Orthorhombic Mg2AsSb3 from first principles

This crystal was derived from Mg2PN3 (Cmc21) by replacing N by Sb, then replacing P by As.

We optimised the atoms and lattice with plane-wave r2SCAN in VASP, keeping the symmetry. We then ran the hybrid HSE06 (VASP) on the result. For comparison we relaxed it with PBEsol (VASP) and the machine-learned potential SevenNet-l3i5.

Computing times, on virtual CPUs of a shared Intel Xeon server
Method | k-points | One run
r2SCAN (VASP) | 5×5×4 | 3.1 min on 4 CPUs
PBEsol (VASP) | 5×5×4 | 4.7 min on 1 CPU
SCAN (VASP) | 5×5×4 | 14 min on 1 CPU
HSE06 (VASP) | 3×3×3 | 4.4 min on 12 CPUs
SevenNet-l3i5 | n/a | under 1 s on 1 CPU
One run is the wall time to compute the 12-atom cell from scratch, at fixed geometry with those k-points, plus any analysis of its bands, orbitals and charges, which differs between methods.

Spin-orbit coupling is left out of the properties listed below, though the crystal holds Sb.

Orthorhombic, Cmc21 (No. 36), with a = 13.723 Å, b = 7.749 Å, c = 7.345 Å
Sb 4a (0, 0.674, 0.107), 8b (0.1580, 0.196, 0.091)
Mg 8b (0.1680, 0.148, 0.470)
As 4a (0, 0.647, 0.478)

Mg has 4 Sb at 2.81 to 2.87 Å.

At 0 K, SevenNet-l3i5 finds no imaginary vibration at the zone centre.

Band gap (eV): r2SCAN gives 0.10, HSE06 gives 0.40, PBEsol gives 0.00
Formation energy (eV/atom): r2SCAN gives −0.107, PBEsol gives 0.021, SevenNet-l3i5 gives −0.032
Volume per atom (Å³): r2SCAN gives 32.54, PBEsol gives 31.97, SevenNet-l3i5 gives 33.47
Bulk modulus (GPa): SevenNet-l3i5 gives 35